Li2Lu2Pd2SiGe (R3m)

Li2Lu2Pd2SiGe was modelled from LiLuPdGe (F-43m) by making a 1 + 1 superlattice of Ge and Si (111) planes.

Our DFT code relaxed the cell in HSE06, with our DFT code's soft PAW datasets, plane waves to 420 eV, Gaussian smearing of 0.02 eV. That geometry also served for TPSS (VASP). A copy was also relaxed with r2SCAN (our DFT code) and the machine-learned potential SevenNet-0.

Computing times, on virtual CPUs of a shared AMD EPYC server
Method | k-points | One run
HSE06 (our DFT code) | 6×6×6 | 3.3 min on 4 CPUs
HSE06 (VASP) | 4×4×4 | not given
r2SCAN (our DFT code) | 6×6×6 | 69 s on 1 CPU
TPSS (VASP) | 6×6×6 | not given
TASK (VASP) | 6×6×6 | not given
DD-PBE0 (our DFT code) | 4×4×4 | 36 s on 2 CPUs
SevenNet-0 | n/a | under 1 s on 1 CPU
One run is the wall time to compute the 8-atom cell from scratch, at fixed geometry with those k-points, plus any analysis of its bands, orbitals and charges, which differs between methods. One run of DD-PBE0 (our DFT code) leaves out the run for its permittivity. Semilocal runs correct the energies, forces and stresses of HSE06 (VASP) for a coarse k-mesh, and a single run's time leaves them out.

data_Li2Lu2Pd2SiGe
_symmetry_space_group_name_H-M 'R3m'
_symmetry_Int_Tables_number 160
_cell_length_a 4.512
_cell_length_b 4.512
_cell_length_c 22.094
_cell_angle_alpha 90
_cell_angle_beta 90
_cell_angle_gamma 120
loop_
_atom_site_label
_atom_site_fract_x
_atom_site_fract_y
_atom_site_fract_z
Li1 0 0 0.9996
Li2 0 0 0.5005
Si1 0 0 0.625
Ge1 0 0 0.1252
Pd1 0 0 0.2515
Pd2 0 0 0.7481
Lu1 0 0 0.8751
Lu2 0 0 0.3749

Property | HSE06 | r2SCAN | SevenNet-0 | TPSS
Band gap (eV) | 0.62 | 0.54 | n/a | 0.42
Formation energy (eV/atom) | −0.821 | −0.747 | −0.710 | n/a
Volume per atom (Å³) | 16.23 | 16.11 | 16.44 | n/a
Bulk modulus (GPa) | n/a | n/a | 88 | n/a
Harmonic-mean electron mass (m_e) | 0.315 | 0.361 | n/a | 0.349
Harmonic-mean hole mass (m_e) | 0.19 | 0.21 | n/a | 0.22
Shear modulus (GPa) | n/a | n/a | 11 | n/a

In HSE06 the gap is indirect. PBEsol in our DFT code disagrees on the shear modulus, giving 48 GPa.

At 0 K, PBEsol in our DFT code finds no imaginary vibration at the zone centre, though SevenNet-0 finds it unstable, with imaginary vibration in a supercell of 64 atoms (down to 33i cm⁻¹).